CoFePdNi5 (P4/mmm)

CoFePdNi5 was modelled from MnFePdNi5 (P4/mmm; itself made from Ni3Fe by substitution) by replacing Mn by Co.

PBEsol: plane-wave DFT (GPAW), gave the structure
MACE-MPA-0: machine-learned potential, relaxed for itself
r2SCAN+rVV10: meta-GGA DFT (VASP), at the PBEsol geometry

Computing times, on virtual CPUs of a shared server
Method | k-points | One run
PBEsol (GPAW) | 11×11×6 | 9.6 min on 8 CPUs
r2SCAN+rVV10 (VASP) | 11×11×6 | not given
MACE-MPA-0 | n/a | under 1 s on 1 CPU
One run is the wall time to compute the 8-atom cell from scratch, at fixed geometry with those k-points, plus any analysis of its bands, orbitals and charges, which differs between methods.

The density of states is a broadened average over interpolated bands, and can be 20% or more from the value at the Fermi level itself. The spins were started parallel, and another order may lie lower.

data_CoFePdNi5
_symmetry_space_group_name_H-M 'P4/mmm'
_symmetry_Int_Tables_number 123
_cell_length_a 3.564
_cell_length_b 3.564
_cell_length_c 7.038
_cell_angle_alpha 90
_cell_angle_beta 90
_cell_angle_gamma 90
loop_
_atom_site_label
_atom_site_fract_x
_atom_site_fract_y
_atom_site_fract_z
Co1 0 0 0
Fe1 0 0 0.5
Ni1 0 0.5 0.2383
Ni2 0.5 0.5 0
Pd1 0.5 0.5 0.5

Property | PBEsol | MACE-MPA-0 | r2SCAN+rVV10
Formation energy (eV/atom) | 0.000 | −0.012 | n/a
Spin moment per atom (μB) | 1.05 | n/a | 1.15
Volume per atom (Å³) | 11.18 | 11.70 | n/a
Bulk modulus (GPa) | n/a | 206 | n/a
Density of states at E_F (states/eV per atom) | 1.31 | n/a | 1.13

It has no band gap in PBEsol, and the states at the Fermi level are mainly Ni d and Co d.

At 0 K, MACE-MPA-0 finds no imaginary vibration in a supercell of 32 atoms.